Crystal record: NbTi2O6 (P-3m1)

NbTi2O6 was derived from HfZr2O6 (P-3m1; itself made from ZrO2 by substitution) by replacing Hf by Nb, then replacing Zr by Ti.

Method
The geometry is from PBE (420 eV cutoff) under symmetry constraints. Values from the machine-learned potential MACE-MPA-0 follow a separate relaxation.

Computing times, on virtual CPUs of a shared Intel Xeon (Granite Rapids) server
Method | k-points | One run
PBE | 9×9×3 | 42 s on 1 CPU
r2SCAN+D3(BJ)-ATM | 9×9×3 | 2.5 min on 1 CPU
MACE-MPA-0 | n/a | under 1 s on 1 CPU
One run is the wall time to compute the 9-atom cell from scratch, at fixed geometry with those k-points, plus any analysis of its bands, orbitals and charges, which differs between methods.

A machine-learned potential finds that this structure, once disturbed, distorts and gains at least 179 meV per atom. The density of states is a broadened average over interpolated bands, and can be 20% or more from the value at the Fermi level itself. PBE often misses the gap of magnetic compounds like this one. The spins were started parallel, and another order may lie lower. A review of the runs doubts the density of states, as the average over energy may be far from the value at the Fermi level itself, and can even change the other way.

Structure
The crystal is trigonal (P-3m1). Its primitive cell in extended XYZ format, in Å:
9
Lattice="3.4923 0 0 -1.7462 3.0244 0 0 0 8.3653" pbc="T T T"
O 0 0 6.273
O 0 2.016 7.718
O 1.746 1.008 0.647
O 0 0 2.093
O 0 2.016 3.492
O 1.746 1.008 4.873
Ti 0 2.016 5.482
Ti 1.746 1.008 2.884
Nb 0 0 0

Properties
Property | PBE | MACE-MPA-0
Formation energy (eV/atom) | −2.623 | n/a
Spin moment per atom (μB) | 0.11 | n/a
Volume per atom (Å³) | 9.82 | 9.99
Density of states at E_F (states/eV per atom) | 0.59 | n/a

It has no band gap in PBE, and the states at the Fermi level are mainly Ti d and Nb d.

Stability
At 0 K, MACE-MPA-0 finds almost no stiffness against one strain.